Computed properties of K2LiInBr2Cl4 (P1)

K2LiInBr2Cl4 was modelled from Na2LiInBr6 (R3) by replacing 66.7% of the Br by Cl in an ordered pattern, then replacing Na by K.

Method
Our DFT code relaxed the cell in r2SCAN, with our DFT code's soft PAW datasets, plane waves to 500 eV, Gaussian smearing of 0.02 eV. That geometry also served for the hybrid HSE06 (our DFT code). A copy was also relaxed with PBEsol (our DFT code).

Computing times, on virtual CPUs of a shared AMD EPYC server
Method | k-points | One run
r2SCAN (our DFT code) | 5×4×5 | 2.5 min on 1 CPU
PBEsol (our DFT code) | 5×4×5 | 93 s on 1 CPU
HSE06 (our DFT code) | 3×3×3 | 38 s on 2 CPUs
r2SCAN0 (our DFT code) | 3×3×3 | 77 s on 2 CPUs
One run is the wall time to compute the 10-atom cell from scratch, at fixed geometry with those k-points, plus any analysis of its bands, orbitals and charges, which differs between methods.

The formation energy's elemental references include the Br2 molecule.

Structure
The crystal is triclinic (P1). Its primitive cell in extended XYZ format, in Å:
10
Lattice="-0.3175 7.5853 -4.0447 -3.8291 7.6466 2.1698 3.1315 7.6672 2.1251" pbc="T T T"
Li -0.976 18.903 0.074
K -0.707 15.271 3.976
K -0.526 11.398 0.161
Cl 0.76 12.853 -2.138
Cl 0.785 12.937 2.508
Cl -1.939 10.058 2.453
Cl 2.282 10.21 0.177
Br -3.062 13.351 0.472
Br -1.738 9.798 -2.344
In -0.163 3.983 0.085

Stability
At 0 K, r2SCAN finds no imaginary vibration at the zone centre.

Properties
Band gap (eV): r2SCAN gives 3.81, HSE06 gives 4.52, PBEsol gives 3.29
Formation energy (eV/atom): r2SCAN gives −1.796, PBEsol gives −1.594
Volume per atom (Å³): r2SCAN gives 32.90, PBEsol gives 32.23
Mean static permittivity: r2SCAN gives 6.3, PBEsol gives 7.0

In r2SCAN the gap is nearly direct; the valence edge is mainly Br p and Cl p. Local-orbital vdW-DF-C09 in the program SIESTA has no result, as its relaxation didn't settle in 14 steps. r2SCAN+D4 in our DFT code has no result, as its dispersion term jumps near this geometry.